Relaxed structures: TiTaSn4

One point defect at a time was put into TiTaSn4: Sn-on-Ti antisite; Ta vacancy; Sn interstitial. The perfect cell has 24 atoms. Its lattice was held, and the atoms relaxed.

TiTaSn4 (I4/mcm), relaxed in r2SCAN+SOC:
{"group": "I4/mcm", "cell": {"a": 6.915, "c": 11.31}, "sites": [["Sn", "16l", 0.1569, 0.3431, 0.1325], ["Ta", "4a", 0, 0, 0.25], ["Ti", "4c", 0, 0, 0]]}

A neutral Sn-on-Ti antisite in TiTaSn4 (I4/mcm), 24-atom cell, relaxed in r2SCAN:
{"group": "P4/m", "cell": {"a": 6.922, "c": 11.296}, "sites": [["Sn", "1a", 0, 0, 0], ["Sn", "8l", 0.1577, 0.6611, 0.3666], ["Sn", "8l", 0.1593, 0.3592, 0.1387], ["Ta", "2g", 0, 0, 0.2443], ["Ta", "2h", 0.5, 0.5, 0.2556], ["Ti", "1b", 0, 0, 0.5], ["Ti", "1c", 0.5, 0.5, 0], ["Ti", "1d", 0.5, 0.5, 0.5]]}

A neutral Sn-on-Ti antisite in TiTaSn4 (I4/mcm), 24-atom cell, relaxed in PBEsol:
{"group": "P4/m", "cell": {"a": 6.851, "c": 11.243}, "sites": [["Sn", "1a", 0, 0, 0], ["Sn", "8l", 0.159, 0.663, 0.3677], ["Sn", "8l", 0.1608, 0.3586, 0.1375], ["Ta", "2g", 0, 0, 0.2443], ["Ta", "2h", 0.5, 0.5, 0.256], ["Ti", "1b", 0, 0, 0.5], ["Ti", "1c", 0.5, 0.5, 0], ["Ti", "1d", 0.5, 0.5, 0.5]]}

A neutral Ta vacancy in TiTaSn4 (I4/mcm), 24-atom cell, relaxed in r2SCAN:
{"group": "P422", "cell": {"a": 6.922, "c": 11.296}, "sites": [["Sn", "8p", 0.156, 0.3458, 0.8839], ["Sn", "8p", 0.1634, 0.3265, 0.619], ["Ta", "1a", 0, 0, 0], ["Ta", "1c", 0.5, 0.5, 0], ["Ta", "1d", 0.5, 0.5, 0.5], ["Ti", "2g", 0, 0, 0.2476], ["Ti", "2h", 0.5, 0.5, 0.2451]]}

A neutral Ta vacancy in TiTaSn4 (I4/mcm), 24-atom cell, relaxed in PBEsol:
{"group": "P422", "cell": {"a": 6.851, "c": 11.243}, "sites": [["Sn", "8p", 0.157, 0.3442, 0.8835], ["Sn", "8p", 0.1634, 0.324, 0.6187], ["Ta", "1a", 0, 0, 0], ["Ta", "1c", 0.5, 0.5, 0], ["Ta", "1d", 0.5, 0.5, 0.5], ["Ti", "2g", 0, 0, 0.2466], ["Ti", "2h", 0.5, 0.5, 0.2452]]}

A neutral Sn interstitial in TiTaSn4 (I4/mcm), 24-atom cell, relaxed in r2SCAN:
25
Lattice="0 6.9219 0 6.9219 0 0 0 0 -11.2956" pbc="T T T"
Sn 2.334 1.161 -9.851
Sn 5.838 2.48 -9.808
Sn 1.015 4.579 -9.808
Sn 4.519 5.898 -9.805
Ta 6.887 0.081 -8.554
Ta 3.414 3.53 -8.554
Sn 4.466 1.129 -7.292
Sn 2.366 5.951 -7.292
Sn 1.013 2.482 -7.223
Sn 5.842 4.575 -7.215
Ti 6.884 0.097 -5.818
Ti 3.398 3.533 -5.818
Sn 4.692 5.725 -4.652
Sn 4.953 1.65 -4.414
Sn 1.845 5.464 -4.414
Sn 1.459 2.036 -4.284
Sn 6.429 3.988 -3.275
Ta 3.528 3.557 -2.889
Ta 6.86 6.889 -2.889
Sn 2.327 1.168 -1.517
Sn 5.521 2.077 -1.358
Sn 1.418 4.896 -1.358
Sn 4.463 5.954 -1.429
Ti 6.891 0.041 -0.021
Ti 3.454 3.526 -0.021

A neutral Sn interstitial in TiTaSn4 (I4/mcm), 24-atom cell, relaxed in PBEsol:
25
Lattice="0 6.8514 0 6.8514 0 0 0 0 -11.2431" pbc="T T T"
Sn 2.308 1.151 -9.807
Sn 5.773 2.449 -9.762
Sn 1.01 4.538 -9.762
Sn 4.484 5.827 -9.767
Ta 6.816 0.077 -8.512
Ta 3.382 3.495 -8.512
Sn 4.426 1.121 -7.253
Sn 2.339 5.885 -7.253
Sn 1.009 2.451 -7.188
Sn 5.786 4.525 -7.16
Ti 6.813 0.093 -5.799
Ti 3.366 3.498 -5.799
Sn 4.637 5.674 -4.631
Sn 4.915 1.657 -4.406
Sn 1.803 5.396 -4.406
Sn 1.497 1.963 -4.291
Sn 6.375 3.936 -3.256
Ta 3.482 3.532 -2.878
Ta 6.779 6.829 -2.878
Sn 2.257 1.203 -1.5
Sn 4.435 5.876 -1.425
Sn 5.439 2.043 -1.341
Sn 1.417 4.872 -1.341
Ti 6.817 0.042 -0.013
Ti 3.417 3.494 -0.013

A neutral Sn interstitial in TiTaSn4 (I4/mcm), 24-atom cell, relaxed in r2SCAN+SOC:
25
Lattice="0 6.9146 0 6.9146 0 0 0 0 -11.3101" pbc="T T T"
Sn 2.334 1.158 -9.864
Sn 5.831 2.478 -9.82
Sn 1.013 4.575 -9.82
Sn 4.511 5.895 -9.819
Ta 6.879 0.082 -8.565
Ta 3.41 3.527 -8.565
Sn 4.462 1.128 -7.3
Sn 2.363 5.944 -7.3
Sn 1.012 2.48 -7.233
Sn 5.836 4.57 -7.225
Ti 6.879 0.097 -5.825
Ti 3.395 3.527 -5.825
Sn 4.689 5.717 -4.656
Sn 4.946 1.647 -4.419
Sn 1.844 5.46 -4.419
Sn 1.462 2.029 -4.29
Sn 6.425 3.981 -3.283
Ta 3.525 3.554 -2.893
Ta 6.852 6.881 -2.893
Sn 2.323 1.168 -1.518
Sn 5.519 2.08 -1.358
Sn 1.411 4.887 -1.358
Sn 4.456 5.949 -1.43
Ti 6.883 0.042 -0.022
Ti 3.449 3.523 -0.022
